Nb2RhGa (Pmmm)

This crystal was modelled from Ti2RhGa (Pmmm; itself made from TiGa by substitution) by replacing Ti by Nb.

How was it computed?
Quantum ESPRESSO relaxed the cell in PBEsol, with GBRV 1.5 ultrasoft PBEsol pseudopotentials, cutoffs of 50 Ry for the orbitals and 400 Ry for the density, and Gaussian smearing of 0.1 eV. A copy was also relaxed with the machine-learned potential PET-OMat-S.

Computing times, on virtual CPUs of a shared server
Method | k-points | One run
PBEsol (Quantum ESPRESSO) | 13×10×7 | 93 s on 4 CPUs
PET-OMat-S | n/a | under 1 s on 1 CPU
One run is the wall time to compute the 4-atom cell from scratch, at fixed geometry with those k-points, plus any analysis of its bands, orbitals and charges, which differs between methods.

The density of states is a broadened average over interpolated bands, and can be 20% or more from the value at the Fermi level itself. The Fermi velocity is from interpolated bands, which at times puts it 10 to 20% too low.

What does the calculation predict?
Property | PBEsol | PET-OMat-S
Formation energy (eV/atom) | −0.417 | −0.364
Volume per atom (Å³) | 15.49 | 16.24
Bulk modulus (GPa) | n/a | 173
Density of states at E_F (states/eV per atom) | 0.61 | n/a
Mean Fermi velocity (10⁵ m/s) | 4.8 | n/a

It has no band gap in PBEsol, and the states at the Fermi level are mainly Nb d.

What is known of its stability?
At 0 K, PET-OMat-S finds no imaginary vibration in a supercell of 64 atoms.

Where are the atoms?
The crystal is orthorhombic (Pmmm). Its primitive cell in fractional coordinates:
a, b, c = 2.813, 4.068, 5.415 Å; α, β, γ = 90°, 90°, 90°
Nb 0.5 0.5 0.2535
Nb 0.5 0.5 0.7465
Ga 0 0 0
Rh 0 0 0.5